Relaxed structures: Ti3GeO8

In Ti3GeO8, every Ge atom was replaced by Si, Zr or Hf. Each began in the structure of Ti3GeO8, and the atoms and the lattice relaxed within its symmetry.

Ti3GeO8 (Pm), relaxed in r2SCAN (VASP):
{"group": "Pm", "cell": {"a": 5.675, "b": 3.728, "c": 8.751, "beta": 91.02}, "sites": [["Ge", "1a", 0.4543, 0, 0.1368], ["O", "1a", 0.1616, 0, 0.1965], ["O", "1a", 0.5125, 0, 0.9295], ["O", "1a", 0.6636, 0, 0.2882], ["O", "1a", 0.9907, 0, 0.5847], ["O", "1b", 0.0137, 0.5, 0.4099], ["O", "1b", 0.3372, 0.5, 0.7089], ["O", "1b", 0.4816, 0.5, 0.0923], ["O", "1b", 0.8367, 0.5, 0.7956], ["Ti", "1a", 0.9628, 0, 0.3554], ["Ti", "1b", 0.0396, 0.5, 0.6338], ["Ti", "1b", 0.5455, 0.5, 0.8685]]}

Ti3GeO8 (Pm), relaxed in PBE (CP2K):
{"group": "Pm", "cell": {"a": 5.793, "b": 3.769, "c": 8.901, "beta": 90.88}, "sites": [["Ge", "1a", 0.4648, 0, 0.1387], ["O", "1a", 0.1767, 0, 0.2041], ["O", "1a", 0.509, 0, 0.9294], ["O", "1a", 0.6794, 0, 0.2855], ["O", "1a", 0.991, 0, 0.5831], ["O", "1b", 0.0172, 0.5, 0.4117], ["O", "1b", 0.3176, 0.5, 0.7171], ["O", "1b", 0.4912, 0.5, 0.0905], ["O", "1b", 0.815, 0.5, 0.784], ["Ti", "1a", 0.9718, 0, 0.3561], ["Ti", "1b", 0.0308, 0.5, 0.633], ["Ti", "1b", 0.5353, 0.5, 0.8668]]}

Ti3SiO8 (Pm), relaxed in PBE (CP2K):
{"group": "Pm", "cell": {"a": 5.747, "b": 3.699, "c": 8.805, "beta": 91.55}, "sites": [["O", "1a", 0.2178, 0, 0.2122], ["O", "1a", 0.4953, 0, 0.9412], ["O", "1a", 0.7049, 0, 0.2525], ["O", "1a", 0.9595, 0, 0.5797], ["O", "1b", 0.0281, 0.5, 0.4096], ["O", "1b", 0.303, 0.5, 0.7206], ["O", "1b", 0.4866, 0.5, 0.0987], ["O", "1b", 0.8061, 0.5, 0.793], ["Si", "1a", 0.4749, 0, 0.1354], ["Ti", "1a", 0.9854, 0, 0.3477], ["Ti", "1b", 0.0141, 0.5, 0.6353], ["Ti", "1b", 0.5241, 0.5, 0.8742]]}

Ti3HfO8 (Pm), relaxed in r2SCAN (VASP):
{"group": "Pm", "cell": {"a": 6.051, "b": 3.807, "c": 9.142, "beta": 90.8}, "sites": [["Hf", "1a", 0.504, 0, 0.8634], ["O", "1a", 0.2272, 0, 0.7583], ["O", "1a", 0.4709, 0, 0.0929], ["O", "1a", 0.7426, 0, 0.7207], ["O", "1a", 0.9879, 0, 0.4106], ["O", "1b", 0.0211, 0.5, 0.5768], ["O", "1b", 0.2527, 0.5, 0.2609], ["O", "1b", 0.5472, 0.5, 0.9292], ["O", "1b", 0.7483, 0.5, 0.25], ["Ti", "1a", 0.9985, 0, 0.6271], ["Ti", "1b", 0.0021, 0.5, 0.3638], ["Ti", "1b", 0.4976, 0.5, 0.146]]}

Ti3ZrO8 (Pm), held on the lattice of Ti3GeO8, relaxed in r2SCAN (VASP):
{"group": "Pm", "cell": {"a": 5.674, "b": 3.728, "c": 8.751, "beta": 91.04}, "sites": [["O", "1a", 0.0077, 0, 0.5928], ["O", "1a", 0.0979, 0, 0.1935], ["O", "1a", 0.4981, 0, 0.8987], ["O", "1a", 0.623, 0, 0.3303], ["O", "1b", 0.3733, 0.5, 0.6849], ["O", "1b", 0.5303, 0.5, 0.0811], ["O", "1b", 0.8725, 0.5, 0.8039], ["O", "1b", 0.9998, 0.5, 0.415], ["Ti", "1a", 0.9314, 0, 0.3713], ["Ti", "1b", 0.0665, 0.5, 0.6355], ["Ti", "1b", 0.5698, 0.5, 0.8544], ["Zr", "1a", 0.4298, 0, 0.1387]]}

Ti3ZrO8 (Pm), held on the lattice of Ti3GeO8, relaxed in PBEsol (VASP):
{"group": "Pm", "cell": {"a": 5.826, "b": 3.727, "c": 8.827, "beta": 90.92}, "sites": [["O", "1a", 0.1308, 0, 0.203], ["O", "1a", 0.4886, 0, 0.9008], ["O", "1a", 0.6541, 0, 0.3208], ["O", "1a", 0.9999, 0, 0.5919], ["O", "1b", 0.0093, 0.5, 0.416], ["O", "1b", 0.3407, 0.5, 0.6974], ["O", "1b", 0.5402, 0.5, 0.0793], ["O", "1b", 0.8381, 0.5, 0.7905], ["Ti", "1a", 0.9503, 0, 0.3706], ["Ti", "1b", 0.0483, 0.5, 0.6359], ["Ti", "1b", 0.5509, 0.5, 0.8539], ["Zr", "1a", 0.4488, 0, 0.1399]]}

Ti3ZrO8 (Pm), held on the lattice of Ti3GeO8, relaxed in PBE (CP2K):
{"group": "Pm", "cell": {"a": 5.796, "b": 3.769, "c": 8.901, "beta": 90.87}, "sites": [["O", "1a", 0.0012, 0, 0.5921], ["O", "1a", 0.1201, 0, 0.2006], ["O", "1a", 0.4916, 0, 0.9001], ["O", "1a", 0.6437, 0, 0.3238], ["O", "1b", 0.0072, 0.5, 0.4163], ["O", "1b", 0.3526, 0.5, 0.6922], ["O", "1b", 0.5348, 0.5, 0.0793], ["O", "1b", 0.8505, 0.5, 0.7956], ["Ti", "1a", 0.9441, 0, 0.3713], ["Ti", "1b", 0.0545, 0.5, 0.6355], ["Ti", "1b", 0.557, 0.5, 0.8535], ["Zr", "1a", 0.4429, 0, 0.1395]]}
